Relaxed structures: AlP

In AlP, every P atom was replaced by N, As or Sb. Each began in the structure of AlP, and the atoms and the lattice relaxed within its symmetry.

AlAs (P63mc), relaxed in PBEsol+D3 (SIESTA):
{"group": "P6_3mc", "cell": {"a": 4.002, "c": 6.589}, "sites": [["Al", "2b", "1/3", "2/3", 0.0005], ["As", "2b", "1/3", "2/3", 0.3745]]}

AlSb (P63mc), relaxed in PBEsol+D3 (SIESTA):
{"group": "P6_3mc", "cell": {"a": 4.337, "c": 7.143}, "sites": [["Al", "2b", "1/3", "2/3", 0.0005], ["Sb", "2b", "1/3", "2/3", 0.3745]]}

AlAs (P63mc), held on the lattice of AlP, relaxed in WC (GPAW):
{"group": "P6_3mc", "cell": {"a": 3.863, "c": 6.344}, "sites": [["Al", "2b", "1/3", "2/3", 0.0004], ["As", "2b", "1/3", "2/3", 0.3746]]}

AlAs (P63mc), held on the lattice of AlP, relaxed in PBEsol+D3 (SIESTA):
{"group": "P6_3mc", "cell": {"a": 3.855, "c": 6.35}, "sites": [["Al", "2b", "1/3", "2/3", 0.0008], ["As", "2b", "1/3", "2/3", 0.3742]]}
